Relaxed structures: Ca2OSe

In Ca2OSe, every Ca atom was replaced by Zn or Cd. Each began in the structure of Ca2OSe, and the atoms and the lattice relaxed within its symmetry.

Ca2OSe (P4/nmm), unstable to distortion according to a learned potential, relaxed in r2SCAN (VASP):
{"group": "P4/nmm", "origin": 2, "cell": {"a": 4.37, "c": 8.703}, "sites": [["Ca", "2a", 0.25, 0.75, 0], ["Ca", "2c", 0.25, 0.25, 0.6596], ["O", "2c", 0.25, 0.25, 0.9157], ["Se", "2c", 0.25, 0.25, 0.3161]]}

Ca2OSe (P4/nmm), unstable to distortion according to a learned potential, relaxed in PBEsol (GPAW):
{"group": "P4/nmm", "origin": 2, "cell": {"a": 4.337, "c": 8.607}, "sites": [["Ca", "2a", 0.25, 0.75, 0], ["Ca", "2c", 0.25, 0.25, 0.6593], ["O", "2c", 0.25, 0.25, 0.9155], ["Se", "2c", 0.25, 0.25, 0.3148]]}

Ca2OSe (P4/nmm), unstable to distortion according to a learned potential, relaxed in MS1 (VASP):
{"group": "P4/nmm", "origin": 2, "cell": {"a": 4.404, "c": 8.774}, "sites": [["Ca", "2a", 0.25, 0.75, 0], ["Ca", "2c", 0.25, 0.25, 0.6595], ["O", "2c", 0.25, 0.25, 0.9165], ["Se", "2c", 0.25, 0.25, 0.3177]]}

Ca2OSe (P4/nmm), unstable to distortion according to a learned potential, relaxed in LDA (SIESTA):
{"group": "P4/nmm", "origin": 2, "cell": {"a": 4.288, "c": 8.478}, "sites": [["Ca", "2a", 0.25, 0.75, 0], ["Ca", "2c", 0.25, 0.25, 0.6587], ["O", "2c", 0.25, 0.25, 0.9151], ["Se", "2c", 0.25, 0.25, 0.3126]]}

Zn2OSe (P4/nmm), unstable to distortion according to a learned potential, relaxed in PBEsol (GPAW):
{"group": "P4/nmm", "origin": 2, "cell": {"a": 3.854, "c": 7.85}, "sites": [["O", "2c", 0.25, 0.25, 0.9142], ["Se", "2c", 0.25, 0.25, 0.3347], ["Zn", "2a", 0.25, 0.75, 0], ["Zn", "2c", 0.25, 0.25, 0.65]]}

Zn2OSe (P4/nmm), unstable to distortion according to a learned potential, relaxed in MS1 (VASP):
{"group": "P4/nmm", "origin": 2, "cell": {"a": 3.9, "c": 7.947}, "sites": [["O", "2c", 0.25, 0.25, 0.9156], ["Se", "2c", 0.25, 0.25, 0.3375], ["Zn", "2a", 0.25, 0.75, 0], ["Zn", "2c", 0.25, 0.25, 0.6497]]}

Zn2OSe (P4/nmm), unstable to distortion according to a learned potential, relaxed in LDA (SIESTA):
{"group": "P4/nmm", "origin": 2, "cell": {"a": 3.828, "c": 7.726}, "sites": [["O", "2c", 0.25, 0.25, 0.9144], ["Se", "2c", 0.25, 0.25, 0.3314], ["Zn", "2a", 0.25, 0.75, 0], ["Zn", "2c", 0.25, 0.25, 0.6526]]}

Cd2OSe (P4/nmm), unstable to distortion according to a learned potential, relaxed in r2SCAN (VASP):
{"group": "P4/nmm", "origin": 2, "cell": {"a": 4.286, "c": 8.279}, "sites": [["Cd", "2a", 0.25, 0.75, 0], ["Cd", "2c", 0.25, 0.25, 0.6426], ["O", "2c", 0.25, 0.25, 0.9112], ["Se", "2c", 0.25, 0.25, 0.3242]]}

Cd2OSe (P4/nmm), unstable to distortion according to a learned potential, relaxed in PBEsol (GPAW):
{"group": "P4/nmm", "origin": 2, "cell": {"a": 4.238, "c": 8.186}, "sites": [["Cd", "2a", 0.25, 0.75, 0], ["Cd", "2c", 0.25, 0.25, 0.6409], ["O", "2c", 0.25, 0.25, 0.9091], ["Se", "2c", 0.25, 0.25, 0.3225]]}

Cd2OSe (P4/nmm), unstable to distortion according to a learned potential, relaxed in MS1 (VASP):
{"group": "P4/nmm", "origin": 2, "cell": {"a": 4.307, "c": 8.313}, "sites": [["Cd", "2a", 0.25, 0.75, 0], ["Cd", "2c", 0.25, 0.25, 0.6417], ["O", "2c", 0.25, 0.25, 0.9107], ["Se", "2c", 0.25, 0.25, 0.3259]]}

Cd2OSe (P4/nmm), unstable to distortion according to a learned potential, relaxed in LDA (SIESTA):
{"group": "P4/nmm", "origin": 2, "cell": {"a": 4.206, "c": 8.132}, "sites": [["Cd", "2a", 0.25, 0.75, 0], ["Cd", "2c", 0.25, 0.25, 0.641], ["O", "2c", 0.25, 0.25, 0.9087], ["Se", "2c", 0.25, 0.25, 0.3207]]}

Cd2OSe (P4/nmm), held on the lattice of Ca2OSe, relaxed in r2SCAN (VASP):
{"group": "P4/nmm", "origin": 2, "cell": {"a": 4.37, "c": 8.703}, "sites": [["Cd", "2a", 0.25, 0.75, 0], ["Cd", "2c", 0.25, 0.25, 0.6485], ["O", "2c", 0.25, 0.25, 0.9148], ["Se", "2c", 0.25, 0.25, 0.335]]}

Cd2OSe (P4/nmm), held on the lattice of Ca2OSe, relaxed in PBEsol (GPAW):
{"group": "P4/nmm", "origin": 2, "cell": {"a": 4.337, "c": 8.607}, "sites": [["Cd", "2a", 0.25, 0.75, 0], ["Cd", "2c", 0.25, 0.25, 0.648], ["O", "2c", 0.25, 0.25, 0.9136], ["Se", "2c", 0.25, 0.25, 0.3354]]}

Cd2OSe (P4/nmm), held on the lattice of Ca2OSe, relaxed in MS1 (VASP):
{"group": "P4/nmm", "origin": 2, "cell": {"a": 4.404, "c": 8.774}, "sites": [["Cd", "2a", 0.25, 0.75, 0], ["Cd", "2c", 0.25, 0.25, 0.6478], ["O", "2c", 0.25, 0.25, 0.9147], ["Se", "2c", 0.25, 0.25, 0.3384]]}

Cd2OSe (P4/nmm), held on the lattice of Ca2OSe, relaxed in LDA (SIESTA):
{"group": "P4/nmm", "origin": 2, "cell": {"a": 4.288, "c": 8.478}, "sites": [["Cd", "2a", 0.25, 0.75, 0], ["Cd", "2c", 0.25, 0.25, 0.6485], ["O", "2c", 0.25, 0.25, 0.9128], ["Se", "2c", 0.25, 0.25, 0.3323]]}
